Crystal record: Co3CuGa (P213)

The starting structure is that of Cu4Al (P213), with the Cu on one of its sites replaced by Co, and Al replaced by Ga.

Method
VASP relaxed the atoms and the lattice in PBE, with PBE PAW potentials (Co, Cu, Ga_d), a 520 eV cutoff, Gaussian smearing of 0.1 eV and 4×4×4 k-points along the computed cell's own vectors. The spins are collinear and spin–orbit coupling is left out, so no moment has an orbital part. An atom's moment is the part within a sphere round it, so the atoms' moments needn't add up to the cell's. In a test, such moments on V to Ni lay typically 0.2 to 0.4 μB from measured ordered moments. In a test, a search of spin orders like the one below ended with antiparallel spins for three in four known antiferromagnets, and with parallel ones for seven in eight ferromagnets.

Computing times, on virtual CPUs of a shared Intel Xeon server
Method | k-points | Work | Runs | Total CPU time
PBE (VASP) | 4×4×4 | 1 cell of 20 atoms, relaxed | 4 | 16 h
A total includes any relaxation, mostly from another method's geometry, and further runs for band edges, spin states, other properties or references, whose cells and meshes can differ.

The PBE formation energy is against the pure elements, each relaxed by the same method, and has no fitted corrections. In a test on known compounds, such values lay typically 0.05 eV per atom from measured enthalpies, and over 0.18 in one case of ten.

Structure
The crystal is cubic, P213 (No. 198), with a = 6.193 Å. These and the sites are of the conventional cell, and the computed one has 20 atoms.

Element | Site | Position | Spin moment in PBE (μB)
Co | 12b | 0.1233, 0.1958, 0.4475 | 1.39
Cu | 4a | 0.1961, 0.8039, 0.3039 | 0.01
Ga | 4a | 0.0543, 0.0543, 0.0543 | −0.07

Results
Net spin moment of the 20-atom cell: PBE gives 16.07 μB
Formation energy: PBE gives 0.097 eV/atom
Volume: PBE gives 11.88 Å³ per atom

In PBE the state given has parallel spins, and no gap or one of under 0.1 eV. Its spins started with sizes of 2.5 μB on Co. The crystal was first relaxed from a start with parallel spins, and two other patterns of signs were then tried at that geometry. The first state is the one given. The nearest other had antiparallel spins that cancel, and lay 115 meV per atom of Co above it. An order that wasn't tried may lie lower. The relaxation kept the symmetry of the atoms and their starting spins. Any distortions of under 0.02 Å were then averaged out.

As the formation energy is positive, the crystal is unstable against its elements in this method.